Relaxed structures: CrCTe

Films of CrCTe with (100) faces were cut to different thicknesses. Each has the bulk's composition, and bare surfaces. Indices refer to the conventional cell of the ordered crystal (Pmn21). The in-plane lattice was held at the bulk's, and all atoms relaxed.

CrCTe (Pmn21), spin-polarized, relaxed in PBE (VASP):
{"group": "Pmn2_1", "cell": {"a": 3.394, "b": 4.706, "c": 5.789}, "sites": [["C", "2a", 0, 0.9378, 0.3699], ["Cr", "2a", 0, 0.8946, 0.0185], ["Te", "2a", 0, 0.5836, 0.6116]]}

The (100) surface of CrCTe (Pmn21), 5.1 Å film, spin-polarized, relaxed in PBE (VASP):
9
Lattice="4.706 0 0 0 5.7891 0 0 0 16.3925" pbc="T T F"
Te 3.243 5.076 5.676
C 4.231 0.88 6.666
Cr 4.102 2.779 6.754
Te 1.955 2.146 8.196
C 0.305 3.647 8.196
Cr 0.098 5.682 8.196
Cr 4.102 2.779 9.639
C 4.231 0.88 9.727
Te 3.243 5.076 10.717

The (100) surface of CrCTe (Pmn21), 6.8 Å film, spin-polarized, relaxed in PBE (VASP):
12
Lattice="4.706 0 0 0 5.7891 0 0 0 18.0887" pbc="T T F"
Te 2.984 5.106 6.065
C 4.224 0.899 6.776
Cr 4.179 2.802 6.894
Te 1.96 2.185 8.058
Cr 0.479 5.649 8.071
C 0.339 3.619 8.382
C 4.367 0.725 9.707
Cr 4.227 2.755 10.017
Te 2.746 5.08 10.031
Cr 0.527 5.696 11.195
C 0.482 3.794 11.313
Te 1.722 2.211 12.024

The (100) surface of CrCTe (Pmn21), 8.5 Å film, spin-polarized, relaxed in PBE (VASP):
15
Lattice="4.706 0 0 0 5.7891 0 0 0 19.785" pbc="T T F"
Te 4.035 5.097 5.413
C 4.139 0.89 6.805
Cr 4.105 2.815 6.848
Te 1.837 2.167 7.921
Cr 0.165 5.667 8.264
C 0.167 3.646 8.376
C 4.214 0.771 9.892
Cr 3.97 2.767 9.892
Te 2.549 5.104 9.892
C 0.167 3.646 11.409
Cr 0.165 5.667 11.521
Te 1.837 2.167 11.864
Cr 4.105 2.815 12.937
C 4.139 0.89 12.98
Te 4.035 5.097 14.372
